Crystal record: Y3ScIr4 (P4/mmm)

The starting structure is a calculated one from the Alexandria database (agm005984850).

The geometry is from r2SCAN (our DFT code, 500 eV cutoff) under symmetry constraints. Single-point runs followed with the hybrid HSE06 (our DFT code). Values from PBEsol (our DFT code) and the machine-learned potential PET-OMat-S follow a separate relaxation.

Computing times, on virtual CPUs of a shared AMD EPYC server
Method | k-points | One run
r2SCAN (our DFT code) | 11×11×3 | 83 s on 1 CPU
r2SCAN (VASP) | 11×11×3 | not given
PBEsol (our DFT code) | 11×11×3 | 40 s on 1 CPU
HSE06 (our DFT code) | 10×10×3 | 95 s on 8 CPUs
PET-OMat-S | n/a | under 1 s on 1 CPU
One run is the wall time to compute the 8-atom cell from scratch, at fixed geometry with those k-points, plus any analysis of its bands, orbitals and charges, which differs between methods.

HSE06 tends to make a metal's bands too wide and its moments too large, so a GGA is often nearer to measurement. The density of states is a broadened average over interpolated bands, and can be 20% or more from the value at the Fermi level itself.

Property | r2SCAN | HSE06 | PBEsol | PET-OMat-S
Formation energy (eV/atom) | −0.923 | n/a | −0.793 | −0.844
Volume per atom (Å³) | 19.04 | n/a | 18.55 | 19.32
Bulk modulus (GPa) | n/a | n/a | 153 | 136
Density of states at E_F (states/eV per atom) | 0.33 | 0.24 | 0.34 | n/a
Highest phonon at Γ (cm⁻¹) | n/a | n/a | 294 | 288

It has no band gap in r2SCAN. It has none in HSE06 either. With 15×15×4 k-points in place of 11×11×3, r2SCAN gives a density of states at E_F of 0.30 states/eV per atom.

At 0 K, PBEsol finds no imaginary vibration at the zone centre.

data_Y3ScIr4
_symmetry_space_group_name_H-M 'P4/mmm'
_symmetry_Int_Tables_number 123
_cell_length_a 3.304
_cell_length_b 3.304
_cell_length_c 13.952
_cell_angle_alpha 90
_cell_angle_beta 90
_cell_angle_gamma 90
loop_
_atom_site_label
_atom_site_fract_x
_atom_site_fract_y
_atom_site_fract_z
Sc1 0 0 0.5
Y1 0 0 0
Y2 0 0 0.2569
Ir1 0.5 0.5 0.1289
Ir2 0.5 0.5 0.3884